Relaxed structures: HgZnTe2

One point defect at a time was put into HgZnTe2: Te-on-Zn antisite (site 2 of 2); Te vacancy (site 2 of 2); Te interstitial. The perfect cell has 24 atoms. Its lattice was held, and the atoms relaxed.

HgZnTe2 (C222), relaxed in r2SCAN:
{"group": "C222", "cell": {"a": 6.359, "b": 18.903, "c": 6.343}, "sites": [["Hg", "2b", 0, 0.5, 0], ["Hg", "4h", 0, 0.3303, 0.5], ["Te", "4k", 0.25, 0.25, 0.7805], ["Te", "8l", 0.2282, 0.0835, 0.2543], ["Zn", "2d", 0, 0, 0.5], ["Zn", "4g", 0, 0.1644, 0]]}

HgZnTe2 (started in C222), relaxed in PBEsol (doubtful: it relaxed to a cell whose proportions differ from the given one's by over 8%):
{"group": "P2", "cell": {"a": 6.298, "b": 6.286, "c": 9.895, "beta": 108.56}, "sites": [["Hg", "1c", 0.5, 0.4999, 0], ["Hg", "2e", 0.3304, 0, 0.661], ["Te", "1b", 0, 0.2798, 0.5], ["Te", "1d", 0.5, 0.7203, 0.5], ["Te", "2e", 0.1454, 0.7542, 0.8331], ["Te", "2e", 0.3123, 0.2458, 0.1669], ["Zn", "1a", 0, 0, 0], ["Zn", "2e", 0.1645, 0.5, 0.3289]]}

A neutral Te-on-Zn antisite (site 2 of 2) in HgZnTe2 (C222), 24-atom cell, relaxed in r2SCAN:
24
Lattice="6.3587 0 6.3429 -6.3587 0 6.3429 3.1794 -9.4517 0" pbc="T T T"
Te 1.77 -7.717 1.468
Te 1.417 -1.619 1.535
Zn 3.209 -6.186 3.037
Zn -0.027 -3.053 3.202
Hg 0.443 -9.246 3.376
Te 1.403 -4.878 4.504
Te 4.516 -7.912 4.56
Te -1.76 -7.999 4.702
Te -1.544 -1.749 4.914
Te 4.795 -1.586 4.889
Zn -0.042 -0.035 6.198
Hg 5.988 -6.457 6.397
Hg -0.316 -6.354 6.426
Hg 2.796 -3.501 6.406
Zn 6.297 -0.017 6.362
Hg -3.33 -3.608 6.557
Te 2.052 -1.02 7.433
Te 1.728 -7.894 7.795
Te 4.664 -4.71 8.141
Te -1.45 -4.638 8.239
Hg -3.119 -0.035 9.405
Zn 3.153 -6.416 9.487
Te 0.817 -2.363 9.821
Te 1.511 -4.974 11.032

A neutral Te-on-Zn antisite (site 2 of 2) in HgZnTe2 (C222), 24-atom cell, relaxed in PBEsol (doubtful: it relaxed to a cell whose proportions differ from the given one's by over 8%):
24
Lattice="6.2979 0 6.2859 -6.2979 0 6.2859 3.1489 -9.3809 0" pbc="T T T"
Te 1.74 -7.69 1.481
Te 1.42 -1.621 1.519
Zn 3.177 -6.127 2.981
Zn -0.035 -3.041 3.156
Hg 0.263 -9.212 3.305
Te 1.368 -4.868 4.449
Te 4.459 -7.821 4.536
Te -1.798 -7.921 4.702
Te -1.53 -1.696 4.83
Te 4.693 -1.6 4.883
Zn -0.043 -0.022 6.154
Hg 6.01 -6.393 6.309
Hg 2.825 -3.558 6.327
Zn 6.213 -0.05 6.328
Hg -0.263 -6.316 6.378
Hg -3.171 -3.477 6.469
Te 2.08 -1.05 7.274
Te 1.695 -7.867 7.761
Te 4.643 -4.714 8.075
Te -1.381 -4.593 8.191
Zn 3.09 -6.357 9.409
Hg -3.139 -0.035 9.376
Te 0.798 -2.306 9.732
Te 1.526 -4.855 10.952

A neutral Te vacancy (site 2 of 2) in HgZnTe2 (C222), 24-atom cell, relaxed in r2SCAN:
23
Lattice="6.3587 0 6.3429 -6.3587 0 6.3429 3.1794 -9.4517 0" pbc="T T T"
Te 1.68 -7.929 1.587
Te 1.499 -1.523 1.587
Zn 3.605 -6.731 2.842
Zn -0.425 -2.72 2.842
Te 4.686 -7.887 4.884
Te -1.506 -1.565 4.884
Te -1.58 -7.706 4.963
Te 4.759 -1.746 4.963
Hg 0.628 -5.716 6.12
Hg 2.551 -3.736 6.12
Hg 6.437 -6.12 6.392
Hg -3.258 -3.332 6.392
Zn 0 0 6.446
Te 1.729 -7.834 7.935
Te 1.45 -1.618 7.935
Te -1.517 -4.746 8.084
Te 4.697 -4.706 8.084
Hg 0.151 -9.451 9.648
Zn 3.271 -6.422 9.574
Zn -0.092 -3.029 9.574
Hg 3.029 -0.001 9.648
Te 1.59 -4.726 10.852
Zn 0 0 12.65

A neutral Te vacancy (site 2 of 2) in HgZnTe2 (C222), 24-atom cell, relaxed in PBEsol (doubtful: it relaxed to a cell whose proportions differ from the given one's by over 8%):
23
Lattice="6.2979 0 6.2859 -6.2979 0 6.2859 3.1489 -9.3809 0" pbc="T T T"
Te 1.657 -7.876 1.561
Te 1.492 -1.505 1.561
Zn 3.564 -6.674 2.818
Zn -0.415 -2.707 2.818
Te 4.643 -7.834 4.843
Te -1.494 -1.547 4.843
Te -1.541 -7.637 4.928
Te 4.69 -1.744 4.928
Hg 0.615 -5.682 6.091
Hg 2.534 -3.699 6.091
Hg 6.37 -6.088 6.324
Hg -3.221 -3.293 6.324
Zn 0 0 6.399
Te 1.707 -7.771 7.872
Te 1.442 -1.61 7.872
Te -1.491 -4.712 7.992
Te 4.64 -4.669 7.992
Zn 3.248 -6.373 9.494
Zn -0.099 -3.008 9.494
Hg 6.167 -9.373 9.552
Hg -3.018 -0.008 9.552
Te 1.574 -4.69 10.752
Zn 0 0 12.519
